Relaxed structures: K2CuAs

One point defect at a time was put into K2CuAs: As-on-Cu antisite; As vacancy. The perfect cell has 32 atoms. Its lattice was held, and the atoms relaxed.

A neutral As-on-Cu antisite in K2CuAs (Cmcm), 32-atom cell, relaxed in PBE (GPAW):
32
Lattice="-7.6262 0 -5.9537 7.6262 0 -5.9537 0 -10.1378 -5.9537" pbc="T T T"
K -1.066 -8.45 -14.915
Cu 0.009 -5.069 -13.396
As 3.568 -9.376 -12.991
K 1.14 -1.754 -11.964
K -2.714 -6.835 -11.924
K 4.977 -6.708 -11.887
As 1.845 -5.025 -11.918
K 0.889 -8.256 -11.667
Cu 0.008 -5.057 -10.434
K 2.709 -6.864 -8.959
As -1.824 -5.123 -8.955
K 2.691 -3.504 -8.957
K -4.955 -3.345 -8.966
As 2.243 -0.198 -9.037
K -4.952 -6.803 -8.884
As 5.805 -5.093 -8.929
K -1.066 -1.815 -8.932
K -1.352 -8.492 -8.82
Cu 0.011 -5.108 -7.468
Cu -3.802 -0.029 -7.529
As -1.873 -0.012 -6.125
K 1.16 -8.406 -6.017
As 1.832 -5.061 -5.967
K -2.656 -3.324 -5.994
K 1.254 -1.587 -6.03
K 4.95 -3.435 -5.945
As 5.684 -0.145 -5.893
Cu -3.782 -0.075 -4.784
Cu 0.014 -5.086 -4.465
Cu 3.792 -0.031 -4.431
K -1.207 -1.714 -3.02
As 1.921 -0.017 -2.955

A neutral As vacancy in K2CuAs (Cmcm), 32-atom cell, spin-polarized, relaxed in PBE (GPAW):
{"group": "Fmm2", "cell": {"a": 11.907, "b": 20.276, "c": 15.252}, "sites": [["As", "4a", 0, 0, 0.6248], ["As", "8b", 0.25, 0.25, 0.1293], ["As", "8c", 0, 0.2496, 0.8701], ["As", "8d", 0.2473, 0, 0.3844], ["Cu", "8d", 0.1018, 0, 0.9891], ["Cu", "8d", 0.1227, 0, 0.5036], ["Cu", "16e", 0.1237, 0.2489, 0.2489], ["K", "8c", 0, 0.0855, 0.8216], ["K", "8c", 0, 0.0861, 0.3346], ["K", "8c", 0, 0.1593, 0.0713], ["K", "8c", 0, 0.1676, 0.5745], ["K", "16e", 0.2474, 0.0851, 0.6759], ["K", "16e", 0.2485, 0.1657, 0.9247]]}
